Relaxed structures: ZrTi2FeNi2

Films of ZrTi2FeNi2 with (010) faces were cut to different thicknesses. Each has the bulk's composition, and bare surfaces. Indices refer to the conventional cell of the ordered crystal (P21/m). The in-plane lattice was held at the bulk's, and all atoms relaxed.

The (010) surface of ZrTi2FeNi2 (P21/m), 4.1 Å film, relaxed in PBEsol (VASP) (doubtful):
12
Lattice="13.6656 -0.0066 0 -0.2085 2.9879 0 0 0 15.051" pbc="T T F"
Zr 3.235 0.639 6.357
Ti 12.426 2.768 6.51
Ti 7.891 1.738 6.584
Ni 10.178 0.781 6.693
Ni 5.582 2.744 6.697
Fe 1.015 1.763 6.829
Fe 12.442 1.218 8.222
Ni 7.875 0.237 8.354
Ni 3.279 2.2 8.358
Ti 1.031 0.213 8.542
Ti 5.566 1.244 8.467
Zr 10.222 2.342 8.694

The (010) surface of ZrTi2FeNi2 (P21/m), 6.2 Å film, relaxed in PBEsol (VASP) (doubtful):
18
Lattice="13.6656 -0.0066 0 -0.2085 2.9879 0 0 0 17.102" pbc="T T F"
Zr 3.228 0.569 6.246
Ti 12.85 0.248 6.568
Ni 10.573 1.539 6.568
Ti 7.898 0.973 6.716
Fe 1.067 1.904 6.688
Ni 5.553 2.26 6.69
Ti 1.202 0.416 8.551
Ti 5.416 0.754 8.551
Fe 12.603 1.723 8.551
Ni 3.236 2.077 8.551
Ni 7.387 2.423 8.551
Zr 10.099 2.972 8.551
Ti 7.898 0.973 10.386
Fe 1.067 1.904 10.414
Ni 5.553 2.26 10.412
Ti 12.85 0.248 10.534
Ni 10.573 1.539 10.534
Zr 3.228 0.569 10.856

The (010) surface of ZrTi2FeNi2 (P21/m), 8.2 Å film, relaxed in PBEsol (VASP) (doubtful):
24
Lattice="13.6656 -0.0066 0 -0.2085 2.9879 0 0 0 19.153" pbc="T T F"
Zr 3.218 0.277 6.416
Ni 10.556 1.306 6.447
Ti 12.63 2.937 6.478
Ti 7.853 1.508 6.705
Fe 0.983 1.604 6.742
Ni 5.717 2.871 6.674
Zr 10.067 2.785 8.42
Fe 12.511 1.416 8.471
Ni 7.576 0.018 8.557
Ti 1.033 0.098 8.622
Ti 5.39 1.407 8.569
Ni 2.928 1.721 8.587
Ti 12.424 2.883 10.531
Ni 10.529 1.26 10.566
Ti 8.067 1.575 10.584
Ni 5.881 2.964 10.596
Zr 3.39 0.196 10.733
Fe 0.946 1.565 10.682
Fe 12.475 1.377 12.411
Ti 5.604 1.473 12.448
Ni 7.74 0.11 12.479
Ti 0.827 0.044 12.675
Ni 2.901 1.675 12.706
Zr 10.239 2.705 12.737
